Relaxed structures: Ti3WSi8

One point defect at a time was put into Ti3WSi8: Ti vacancy (site 2 of 2); W-on-Ti antisite (site 2 of 2); O interstitial. The perfect cell has 36 atoms. Its lattice was held, and the atoms relaxed.

Ti3WSi8 (C2), relaxed in r2SCAN:
{"group": "C2", "cell": {"a": 3.502, "b": 13.53, "c": 7.132, "beta": 90.0}, "sites": [["Si", "2a", 0, 0.2458, 0], ["Si", "2a", 0, 0.5651, 0], ["Si", "2b", 0, 0.2506, 0.5], ["Si", "2b", 0, 0.5576, 0.5], ["Si", "4c", 0.0001, 0.4432, 0.7528], ["Si", "4c", 0.0002, 0.7493, 0.7477], ["Ti", "2b", 0, 0.8974, 0.5], ["Ti", "4c", 0.0003, 0.1044, 0.7511], ["W", "2a", 0, 0.8898, 0]]}

A neutral Ti vacancy (site 2 of 2) in Ti3WSi8 (C2), 36-atom cell, relaxed in r2SCAN:
35
Lattice="7.1315 3.5017 0 0 5.2526 6.7648 0 -5.2526 6.7648" pbc="T T T"
Si 3.57 1.784 0.731
Ti 1.778 -0.009 1.423
Ti 5.382 3.506 1.403
Si 7.119 3.498 3.328
Si 1.803 -1.75 3.441
Si 1.797 1.745 3.385
Si 5.311 1.746 3.372
Si 3.566 3.502 3.382
Si 3.561 -0.051 3.488
W 7.108 1.722 5.291
W 0 1.751 5.315
Ti 3.564 1.744 5.377
Ti 3.568 5.26 5.377
Si 1.853 -3.375 5.913
Si 1.804 -0.098 5.931
Si 5.278 -0.127 5.913
Si 5.328 7.102 5.931
Si 1.765 3.496 6.029
Si 5.367 3.507 6.029
Si 0 -3.502 7.515
Si 3.562 -0.033 7.496
Si 0.024 0.017 7.633
Si 3.566 3.502 7.561
Si 7.107 6.986 7.633
Ti 1.75 -1.755 8.168
Ti 1.795 1.763 8.195
Ti 5.354 1.76 8.188
Ti 5.337 5.241 8.195
Si 0.013 -1.747 10.093
Si 1.82 0.005 10.137
Si 5.335 0.006 10.15
Si 0 1.751 10.083
Si 5.329 3.501 10.206
Si 3.571 1.802 10.253
W 0.024 0.028 12.056

A neutral Ti vacancy (site 2 of 2) in Ti3WSi8 (C2), 36-atom cell, relaxed in PBEsol:
35
Lattice="7.1184 3.4987 0 -0.0001 5.2482 6.6812 0.0001 -5.2482 6.6812" pbc="T T T"
Si 3.563 1.778 0.762
Ti 1.772 -0.01 1.395
Ti 5.371 3.503 1.373
Si 1.793 1.742 3.341
Si 5.297 1.743 3.326
Si 3.559 3.499 3.339
Si 7.103 3.496 3.288
Si 1.797 -1.749 3.399
Si 3.554 -0.051 3.45
W 7.083 1.711 5.243
W 0 1.749 5.271
Ti 3.556 1.745 5.321
Ti 3.562 5.253 5.321
Si 1.871 -3.361 5.814
Si 1.816 -0.111 5.831
Si 5.247 -0.138 5.814
Si 5.302 7.108 5.831
Si 1.769 3.495 5.932
Si 5.349 3.502 5.932
Si 0 -3.499 7.439
Si 3.555 -0.029 7.443
Si 3.559 3.499 7.497
Si 0.025 0.016 7.552
Si 7.093 6.981 7.552
Ti 1.747 -1.754 8.054
Ti 1.791 1.762 8.079
Ti 5.346 1.76 8.076
Ti 5.327 5.236 8.079
Si 0.015 -1.746 9.969
Si 1.821 0.006 10.007
Si 5.325 0.007 10.023
Si 0 1.749 9.953
Si 3.564 1.8 10.131
Si 5.322 3.498 10.08
W 0.036 0.039 11.924

A neutral W-on-Ti antisite (site 2 of 2) in Ti3WSi8 (C2), 36-atom cell, relaxed in r2SCAN:
36
Lattice="7.1315 3.5017 0 0 5.2526 6.7648 0 -5.2526 6.7648" pbc="T T T"
Si 3.588 1.78 0.724
Ti 1.78 0.008 1.43
Ti 5.317 3.521 1.399
Si 5.268 1.766 3.334
Si 7.107 3.48 3.304
Si 3.573 0.003 3.358
Si 1.773 1.711 3.414
Si 3.517 3.509 3.44
Si 5.328 5.225 3.406
Si 1.801 -1.749 3.501
W 3.8 -1.763 5.301
W 6.957 1.781 5.266
W 7.111 5.041 5.315
Ti 3.497 1.705 5.394
Ti 3.543 5.291 5.404
Si 1.781 -3.293 5.941
Si 1.787 -0.208 5.945
Si 1.656 3.504 5.937
Si 5.517 6.981 5.928
Si 5.265 3.48 6.017
Si 5.332 0.058 6.079
Si 3.508 3.494 7.545
Si 0.018 -3.479 7.627
Si 3.523 -0.002 7.598
Si 7.123 3.474 7.566
Si 7.128 7.023 7.686
Ti 5.344 5.257 8.142
Ti 5.37 1.746 8.216
Ti 1.753 1.754 8.206
Ti 1.763 -1.752 8.256
Si 3.59 1.743 10.139
Si 5.396 3.522 10.097
Si 7.106 5.298 10.082
Si 1.771 0.045 10.193
Si 0.001 -1.758 10.281
W 0.002 0.203 12.087

A neutral W-on-Ti antisite (site 2 of 2) in Ti3WSi8 (C2), 36-atom cell, relaxed in PBEsol:
36
Lattice="7.1184 3.4987 0 -0.0001 5.2482 6.6812 0.0001 -5.2482 6.6812" pbc="T T T"
Si 3.579 1.772 0.748
Ti 1.778 0.006 1.395
Ti 5.308 3.517 1.37
Si 3.568 -0.002 3.313
Si 5.253 1.766 3.296
Si 7.094 3.475 3.257
Si 1.774 1.709 3.362
Si 3.51 3.509 3.395
Si 5.316 5.221 3.362
Si 1.798 -1.748 3.454
W 3.788 -1.77 5.25
W 6.947 1.784 5.216
Ti 3.488 1.707 5.335
W 7.107 5.039 5.262
Ti 3.532 5.288 5.344
Si 1.659 3.501 5.847
Si 5.504 6.968 5.841
Si 1.781 -3.297 5.853
Si 1.793 -0.202 5.86
Si 5.246 3.481 5.92
Si 5.316 0.06 5.987
Si 3.519 0.005 7.542
Si 3.506 3.49 7.485
Si 7.108 3.473 7.498
Si 0.016 -3.48 7.56
Si 7.114 7.019 7.614
Ti 5.333 5.253 8.029
Ti 1.76 -1.75 8.132
Ti 5.36 1.743 8.102
Ti 1.747 1.756 8.087
Si 3.582 1.742 10.008
Si 5.387 3.519 9.966
Si 7.09 5.298 9.953
Si 0.004 -1.759 10.143
Si 1.768 0.047 10.058
W 0.004 0.199 11.953

A neutral O interstitial in Ti3WSi8 (C2), 36-atom cell, relaxed in r2SCAN:
37
Lattice="7.1315 3.5017 0 0 5.2526 6.7648 0 -5.2526 6.7648" pbc="T T T"
Si 3.542 1.724 0.814
Ti 1.569 0.121 1.215
Ti 5.338 3.553 1.341
O 2.593 -0.723 2.744
Si 1.746 1.819 3.336
Si 5.363 1.848 3.296
Si 3.539 3.538 3.326
Si 7.101 3.587 3.265
Si 3.829 0.081 3.506
W 0.001 -1.679 5.211
Ti 3.539 1.776 5.292
Ti 3.546 5.266 5.335
W 7.106 5.277 5.254
Ti 3.61 -1.785 5.445
Si 1.774 0.013 5.925
Si 5.342 0.048 5.928
Si 5.347 3.531 5.912
Si 1.743 -3.486 5.979
Si 1.705 3.52 5.971
Si 5.355 6.992 6.022
Si 3.544 3.523 7.428
Si 3.544 0.028 7.5
Si 7.111 3.505 7.543
Si 7.056 0.109 7.564
Si 7.116 7.016 7.706
Ti 1.743 -1.716 8.13
Ti 1.719 1.721 8.132
Ti 5.304 1.799 8.134
Ti 5.412 5.274 8.134
Si 7.105 1.77 10.048
Si 1.768 0.002 10.114
Si 5.305 0.024 10.097
Si 3.54 1.756 10.136
Si 5.297 3.474 10.119
Si 7.059 5.2 10.077
Si 1.707 3.288 10.183
W 7.085 3.49 12.008

A neutral O interstitial in Ti3WSi8 (C2), 36-atom cell, relaxed in PBEsol:
37
Lattice="7.1184 3.4987 0 -0.0001 5.2482 6.6812 0.0001 -5.2482 6.6812" pbc="T T T"
Si 3.52 1.717 0.821
Ti 1.505 0.194 1.143
Ti 5.324 3.55 1.297
Si 7.113 3.585 3.202
Si 1.774 1.782 3.271
Si 5.36 1.852 3.268
Si 3.532 3.527 3.283
Si 3.788 0.083 3.412
W 0 -1.566 5.171
Ti 3.546 1.773 5.224
W 7.099 5.257 5.202
Ti 3.514 5.247 5.307
Ti 3.588 -1.764 5.35
Si 1.692 -3.46 5.842
Si 1.789 0.046 5.843
Si 5.372 0.051 5.777
Si 1.753 3.481 5.939
Si 5.291 3.545 5.877
Si 5.315 6.956 5.937
Si 3.554 0.033 7.409
Si 7.009 0.157 7.477
Si 7.099 3.502 7.475
Si 3.511 3.587 7.534
Si 7.108 7.014 7.62
Ti 1.751 -1.713 8.003
Ti 5.274 1.814 8.024
Ti 5.445 5.284 8.045
Ti 1.708 1.69 8.053
O 2.673 4.411 9.129
Si 7.093 1.745 9.915
Si 1.756 -0.019 10.006
Si 5.287 0.017 9.976
Si 3.529 1.737 10.023
Si 5.296 3.464 10.005
Si 7.057 5.2 10.047
Si 1.723 3.309 10.085
W 7.068 3.38 11.913
